Relaxed structures: Ba2Pt2Al

Films of Ba2Pt2Al with (11-20) faces were cut to different thicknesses. Each has the bulk's composition, and bare surfaces. Indices refer to the conventional cell of the ordered crystal (R-3m). The in-plane lattice was held at the bulk's, and all atoms relaxed.

The (11-20) surface of Ba2Pt2Al (R-3m), 4.4 Å film, relaxed in r2SCAN:
10
Lattice="10.3538 0.0261 0 -1.8708 7.3507 0 0 0 15.1769" pbc="T T F"
Ba 8.096 0.944 5.846
Ba 0.387 6.433 5.846
Pt 0.64 1.885 6.491
Pt 7.843 5.492 6.491
Al -0.935 3.675 7.207
Al 0 0 7.97
Pt 8.778 1.816 8.686
Pt -0.295 5.561 8.686
Ba 1.322 2.757 9.331
Ba 7.161 4.62 9.331

The (11-20) surface of Ba2Pt2Al (R-3m), 4.4 Å film, relaxed in PBEsol:
10
Lattice="10.1919 0 0 -1.8599 7.3082 0 0 0 15.1769" pbc="T T F"
Ba 7.992 0.901 5.87
Ba 0.34 6.407 5.87
Pt 0.646 1.856 6.495
Pt 7.686 5.452 6.495
Al -0.93 3.654 7.165
Al 0 0 8.012
Pt 8.616 1.798 8.682
Pt -0.284 5.51 8.682
Ba 1.27 2.753 9.307
Ba 7.062 4.555 9.307

The (11-20) surface of Ba2Pt2Al (R-3m), 6.5 Å film, relaxed in r2SCAN:
15
Lattice="10.3538 0.0261 0 -1.8708 7.3507 0 0 0 17.3539" pbc="T T F"
Ba 7.834 0.595 5.928
Ba 0.649 6.782 5.928
Pt 0.222 1.488 6.7
Pt 8.261 5.888 6.7
Al -0.935 3.675 7.126
Al 0 0 8.677
Pt 8.481 1.985 8.677
Ba 2.084 3.033 8.677
Ba 6.4 4.344 8.677
Pt 0.002 5.392 8.677
Al -0.935 3.675 10.228
Pt 0.222 1.488 10.653
Pt 8.261 5.888 10.653
Ba 7.834 0.595 11.426
Ba 0.649 6.782 11.426

The (11-20) surface of Ba2Pt2Al (R-3m), 6.5 Å film, relaxed in PBEsol:
15
Lattice="10.1919 0 0 -1.8599 7.3082 0 0 0 17.3539" pbc="T T F"
Ba 7.673 0.547 6.011
Ba 0.659 6.762 6.011
Pt 0.216 1.459 6.686
Pt 8.116 5.849 6.686
Al -0.93 3.654 7.069
Al 0 0 8.677
Pt 8.359 1.963 8.677
Ba 2.005 3.011 8.677
Ba 6.327 4.297 8.677
Pt -0.027 5.345 8.677
Al -0.93 3.654 10.285
Pt 0.216 1.459 10.668
Pt 8.116 5.849 10.668
Ba 7.673 0.547 11.343
Ba 0.659 6.762 11.343
